Relaxed structures: Rb2O

Films of Rb2O were cut with (11-20) or (10-11) faces. Each has the bulk's composition, and bare surfaces. The in-plane lattice was held at the bulk's, and all atoms relaxed.

The (11-20) surface of Rb2O (R-3m), 10.7 Å film, relaxed in PBE (ABINIT):
15
Lattice="7.014 0.0183 0 -2.6187 6.9185 0 0 0 21.5626" pbc="T T F"
Rb 0.535 1.789 6.446
Rb 3.86 5.148 6.446
O -1.309 3.459 6.866
O 0 0 8.511
Rb 4.827 1.801 8.716
Rb -0.432 5.136 8.716
Rb 0.717 1.621 10.781
O -1.309 3.459 10.781
Rb 3.679 5.316 10.781
Rb 4.827 1.801 12.847
Rb -0.432 5.136 12.847
O 0 0 13.052
O -1.309 3.459 14.696
Rb 0.535 1.789 15.117
Rb 3.86 5.148 15.117
